Relaxed structures: NiAl5

A uniaxial stress strained NiAl5 along [100]. Positive strain is tensile. Indices refer to the conventional cell of the ordered crystal (C2/m). On the cubic axes of the simpler crystal in which Al and Ni aren't told apart, [100] is of the type <211>. The atoms and the rest of the lattice relaxed, so that the only stress is the imposed one.

NiAl5 (C2/m), relaxed in r2SCAN (VASP):
{"group": "C2/m", "cell": {"a": 14.01, "b": 2.805, "c": 4.683, "beta": 109.08}, "sites": [["Al", "2d", 0, 0.5, 0.5], ["Al", "4i", 0.1564, 0.5, 0.0019], ["Al", "4i", 0.1662, 0, 0.5034], ["Ni", "2a", 0, 0, 0]]}

NiAl5 (C2/m), -1.5% uniaxial strain along [100], relaxed in PBE (GPAW):
{"group": "C2/m", "cell": {"a": 13.917, "b": 2.877, "c": 4.749, "beta": 109.37}, "sites": [["Al", "2d", 0, 0.5, 0.5], ["Al", "4i", 0.1569, 0.5, 0.0019], ["Al", "4i", 0.1658, 0, 0.5011], ["Ni", "2a", 0, 0, 0]]}

NiAl5 (C2/m), -3% uniaxial strain along [100], relaxed in PBE (GPAW):
{"group": "C2/m", "cell": {"a": 13.705, "b": 2.902, "c": 4.768, "beta": 109.38}, "sites": [["Al", "2d", 0, 0.5, 0.5], ["Al", "4i", 0.1573, 0.5, 0.0017], ["Al", "4i", 0.1655, 0, 0.4989], ["Ni", "2a", 0, 0, 0]]}

NiAl5 (C2/m), -4.5% uniaxial strain along [100], relaxed in PBE (GPAW):
{"group": "C2/m", "cell": {"a": 13.494, "b": 2.926, "c": 4.785, "beta": 109.38}, "sites": [["Al", "2d", 0, 0.5, 0.5], ["Al", "4i", 0.1575, 0.5, 0.0015], ["Al", "4i", 0.1652, 0, 0.4971], ["Ni", "2a", 0, 0, 0]]}

NiAl5 (C2/m), -4.5% uniaxial strain along [100], relaxed in r2SCAN (VASP):
{"group": "C2/m", "cell": {"a": 13.377, "b": 2.877, "c": 4.72, "beta": 109.0}, "sites": [["Al", "2d", 0, 0.5, 0.5], ["Al", "4i", 0.1576, 0.5, 0.0015], ["Al", "4i", 0.1655, 0, 0.4982], ["Ni", "2a", 0, 0, 0]]}

NiAl5 (C2/m), -4.5% uniaxial strain along [100], other dimensions held, relaxed in PBE (GPAW):
{"group": "C2/m", "cell": {"a": 13.493, "b": 2.85, "c": 4.712, "beta": 108.48}, "sites": [["Al", "2d", 0, 0.5, 0.5], ["Al", "4i", 0.1577, 0.5, 0.0011], ["Al", "4i", 0.1659, 0, 0.4998], ["Ni", "2a", 0, 0, 0]]}
